Relaxed structures: ZrTiS4

In ZrTiS4, one Zr atom in 4 was replaced by Nb or In. All runs used one cell of 24 atoms, in which the atoms and the lattice relaxed.

Nb substituting for Zr in ZrTiS4 (P-3m1), 1 in 4, spin-polarized, relaxed in r2SCAN+D3(BJ):
{"group": "P-3m1", "cell": {"a": 7.004, "c": 11.525}, "sites": [["Nb", "1b", 0, 0, 0.5], ["S", "2d", "1/3", "2/3", 0.1186], ["S", "2d", "1/3", "2/3", 0.6319], ["S", "6i", 0.1619, 0.3238, 0.3696], ["S", "6i", 0.1666, 0.3333, 0.8815], ["Ti", "1a", 0, 0, 0], ["Ti", "3e", 0, 0.5, 0], ["Zr", "3f", 0, 0.5, 0.5]]}

Nb substituting for Zr in ZrTiS4 (P-3m1), 1 in 4, spin-polarized, relaxed in rVV10:
{"group": "P-3m1", "cell": {"a": 7.077, "c": 11.567}, "sites": [["Nb", "1b", 0, 0, 0.5], ["S", "2d", "1/3", "2/3", 0.1197], ["S", "2d", "1/3", "2/3", 0.6329], ["S", "6i", 0.1621, 0.3242, 0.3684], ["S", "6i", 0.1666, 0.3333, 0.8804], ["Ti", "1a", 0, 0, 0], ["Ti", "3e", 0, 0.5, 0], ["Zr", "3f", 0, 0.5, 0.5]]}
